Relaxed structures: FeCl3

In FeCl3, one Cl atom in 24 (site 3 of 6) was replaced by S, Se or Te. All runs used one cell of 32 atoms, in which the atoms and the lattice relaxed.

FeCl3 (P1), spin-polarized, relaxed in r2SCAN+D3(BJ):
32
Lattice="-5.7828 6.4779 -0.1943 -0.0738 -4.3337 8.8069 8.9481 7.0619 0.1803" pbc="T T T"
Fe -2.241 6.527 -0.061
Fe 1.442 6.672 0.033
Fe 5.125 6.818 0.126
Fe 8.808 6.964 0.22
Cl -4.111 6.303 1.25
Cl -0.428 6.449 1.343
Cl 3.255 6.595 1.437
Cl 6.938 6.741 1.53
Cl -2.166 3.247 1.935
Cl 1.516 3.393 2.029
Cl 3.099 10.163 2.022
Cl 5.199 3.539 2.123
Fe -2.236 3.678 4.025
Fe 1.447 3.824 4.119
Fe 3.029 10.594 4.112
Fe 5.13 3.97 4.213
Cl -2.322 5.766 4.451
Cl 1.36 5.912 4.545
Cl -0.223 -0.858 4.552
Cl 5.043 6.058 4.638
Cl -4.061 2.599 4.894
Cl -0.378 2.745 4.988
Cl 1.204 9.515 4.981
Cl 3.304 2.891 5.082
Cl -2.209 0.585 7.352
Cl 1.474 0.731 7.446
Cl 3.057 7.501 7.439
Cl 5.156 0.877 7.539
Cl -2.365 4.116 7.822
Cl -0.264 -2.508 7.923
Cl 1.318 4.262 7.916
Cl 5.001 4.408 8.01

S substituting for Cl (site 3 of 6) in FeCl3 (P1), 1 in 24, spin-polarized, relaxed in r2SCAN+D3(BJ):
32
Lattice="-5.7847 6.4316 -0.2217 -0.0738 -4.3389 8.8556 8.9144 6.9769 0.1356" pbc="T T T"
Fe -2.333 6.522 -0.081
Fe 1.399 6.647 -0.029
Fe 5.099 6.764 0.091
Fe 8.753 6.96 0.178
S -4.096 6.396 1.223
Cl -0.447 6.401 1.28
Cl 3.212 6.535 1.382
Cl 6.887 6.715 1.514
Cl -2.16 3.27 1.962
Cl 3.127 10.168 1.953
Cl 1.497 2.861 2.068
Cl 5.132 3.504 2.113
Fe 1.437 3.561 4.102
Fe -2.244 3.652 4.063
Fe 3.002 10.506 4.06
Fe 5.108 3.898 4.211
Cl 1.36 5.676 4.31
Cl -2.313 5.734 4.496
Cl -0.24 -0.831 4.621
Cl 5.017 5.976 4.663
Cl -4.079 2.572 4.9
Cl 1.196 9.364 4.889
Cl -0.425 2.649 5.038
Cl 3.319 2.784 5.122
Cl -2.242 0.574 7.388
Cl 1.464 0.676 7.462
Cl 3.063 7.396 7.476
Cl 5.176 0.818 7.553
Cl -2.324 4.073 7.78
Cl -0.295 -2.449 7.937
Cl 1.312 4.224 7.885
Cl 4.976 4.34 8.003

S substituting for Cl (site 3 of 6) in FeCl3 (P1), 1 in 24, spin-polarized, relaxed in rVV10:
32
Lattice="-5.7935 6.3433 -0.178 -0.0671 -4.218 8.7147 8.876 6.8364 0.1663" pbc="T T T"
Fe -2.399 6.359 -0.027
Fe 1.355 6.491 0.066
Fe 5.068 6.598 0.142
Fe 8.758 6.757 0.187
S -4.103 6.222 1.168
Cl -0.52 6.243 1.352
Cl 3.189 6.413 1.46
Cl 6.884 6.512 1.53
Cl -2.181 3.116 1.904
Cl 1.488 3.129 2.01
Cl 3.102 9.951 1.955
Cl 5.131 3.376 2.078
Fe -2.253 3.592 4.001
Fe 1.422 3.682 4.096
Fe 2.963 10.337 4.072
Fe 5.087 3.839 4.18
Cl -2.356 5.708 4.384
Cl 1.338 5.802 4.444
Cl -0.198 -0.736 4.514
Cl 5.023 5.952 4.583
Cl -4.085 2.541 4.894
Cl 1.157 9.235 4.944
Cl -0.414 2.666 5.002
Cl 3.27 2.787 5.101
Cl -2.199 0.62 7.217
Cl 3.003 7.242 7.329
Cl 1.455 0.667 7.352
Cl 5.092 0.763 7.433
Cl -2.36 4.031 7.721
Cl -0.257 -2.339 7.844
Cl 1.262 4.221 7.857
Cl 4.97 4.323 7.915

Se substituting for Cl (site 3 of 6) in FeCl3 (P1), 1 in 24, spin-polarized, relaxed in r2SCAN+D3(BJ):
32
Lattice="-5.811 6.4169 -0.2274 -0.0708 -4.3325 8.8844 8.9702 6.9736 0.1428" pbc="T T T"
Fe -2.277 6.507 -0.113
Fe 5.117 6.749 0.07
Fe 8.749 6.948 0.144
Se -4.125 6.375 1.327
Cl -0.407 6.355 1.258
Cl 3.237 6.5 1.365
Cl 6.899 6.681 1.494
Cl -2.165 3.237 2.003
Cl 3.171 10.152 1.993
Cl 1.516 2.867 2.099
Cl 5.175 3.47 2.133
Fe -2.246 3.641 4.102
Fe 1.454 3.586 4.131
Fe 3.03 10.491 4.102
Fe 5.146 3.897 4.225
Cl 1.376 5.702 4.324
Cl -2.306 5.73 4.509
Cl 5.053 5.981 4.649
Cl -0.258 -0.825 4.65
Cl -4.096 2.586 4.941
Cl 1.21 9.363 4.915
Cl -0.409 2.665 5.069
Cl 3.343 2.809 5.143
Cl -2.255 0.553 7.388
Cl 1.491 0.678 7.448
Cl 5.206 0.821 7.548
Cl 3.085 7.378 7.472
Cl -2.323 4.085 7.807
Cl 1.335 4.224 7.918
Cl -0.306 -2.431 7.969
Cl 5 4.342 8.033
Fe 1.361 2.295 8.832

Se substituting for Cl (site 3 of 6) in FeCl3 (P1), 1 in 24, spin-polarized, relaxed in rVV10:
32
Lattice="-5.8173 6.3097 -0.2005 -0.0714 -4.2279 8.7542 8.9586 6.8387 0.1564" pbc="T T T"
Fe -2.325 6.363 -0.076
Fe 1.405 6.478 0.013
Fe 5.103 6.593 0.104
Cl -0.453 6.188 1.305
Se -4.13 6.25 1.291
Cl 3.227 6.366 1.42
Cl 6.905 6.498 1.508
Cl -2.171 3.093 1.953
Cl 3.2 9.959 1.952
Cl 1.503 2.924 2.065
Cl 5.164 3.353 2.082
Fe -2.25 3.573 4.052
Fe 1.446 3.609 4.124
Fe 3.02 10.313 4.076
Fe 5.139 3.832 4.181
Cl -2.334 5.699 4.389
Cl 1.369 5.741 4.362
Cl -0.234 -0.73 4.548
Cl 5.073 5.945 4.569
Cl -4.104 2.547 4.926
Cl 1.201 9.198 4.906
Cl -0.407 2.653 5.056
Cl 3.325 2.789 5.129
Cl -2.255 0.551 7.241
Cl 1.49 0.644 7.339
Cl 3.067 7.213 7.321
Cl 5.171 0.772 7.413
Cl -2.33 4.054 7.722
Cl -0.306 -2.32 7.862
Cl 1.307 4.211 7.868
Cl 4.999 4.318 7.943
Fe 8.672 2.553 8.888

Te substituting for Cl (site 3 of 6) in FeCl3 (P1), 1 in 24, spin-polarized, relaxed in r2SCAN+D3(BJ):
32
Lattice="-5.8642 6.5362 -0.4399 0.1594 -4.4907 8.9233 8.9748 7.0354 0.2817" pbc="T T T"
Fe -2.311 6.551 -0.141
Fe 1.334 6.821 -0.049
Cl -0.503 6.59 1.287
Cl 3.12 6.777 1.393
Te -4.434 6.594 1.49
Cl 6.701 6.821 1.551
Cl -1.802 3.27 1.931
Cl 3.722 10.934 1.871
Cl 5.177 3.637 2.041
Cl 1.709 2.648 2.052
Fe -2.049 3.555 4.04
Fe 3.252 10.672 4.035
Fe 1.64 3.495 4.141
Fe 5.303 3.861 4.167
Cl 1.477 5.623 4.283
Cl 1.395 9.367 4.375
Cl -2.27 5.627 4.506
Cl -3.979 2.462 4.648
Cl 5.217 5.901 4.766
Cl -0.219 -0.939 4.947
Cl -0.272 2.545 5.037
Cl 3.574 2.679 5.086
Cl 3.149 7.453 7.431
Cl -2.216 0.316 7.578
Cl 1.614 0.627 7.6
Cl 5.295 0.696 7.649
Cl -2.252 3.891 7.683
Cl 1.479 4.2 7.849
Cl -0.1 -2.557 7.953
Cl 5.182 4.239 7.976
Fe 5.142 2.353 8.973
Fe 8.731 2.578 9.172

Te substituting for Cl (site 3 of 6) in FeCl3 (P1), 1 in 24, spin-polarized, relaxed in rVV10:
32
Lattice="-5.8811 6.385 -0.3468 0.0847 -4.3382 8.7581 9.0176 6.8896 0.2474" pbc="T T T"
Fe -2.285 6.411 -0.123
Fe 1.376 6.622 0.017
Cl -0.48 6.339 1.323
Te -4.399 6.408 1.434
Cl 3.179 6.559 1.449
Cl 6.795 6.581 1.528
Cl -1.904 3.106 1.917
Cl 3.694 10.549 1.858
Cl 1.633 2.727 2.045
Cl 5.161 3.472 1.993
Fe -2.118 3.511 4.027
Fe 3.21 10.425 4.036
Fe 1.582 3.525 4.141
Fe 5.276 3.799 4.122
Cl 1.462 5.663 4.323
Cl -2.303 5.633 4.386
Cl 1.346 9.166 4.479
Cl 5.222 5.886 4.634
Cl -0.245 -0.796 4.722
Cl -4.035 2.452 4.743
Cl -0.308 2.587 5.07
Cl 3.503 2.701 5.088
Cl 3.126 7.261 7.24
Cl -2.267 0.372 7.336
Cl 1.605 0.613 7.422
Cl 5.27 0.694 7.437
Cl -2.317 3.977 7.634
Cl -0.207 -2.412 7.758
Cl 1.434 4.212 7.816
Cl 5.134 4.251 7.877
Fe 5.118 2.32 8.836
Fe 8.7 2.539 8.91
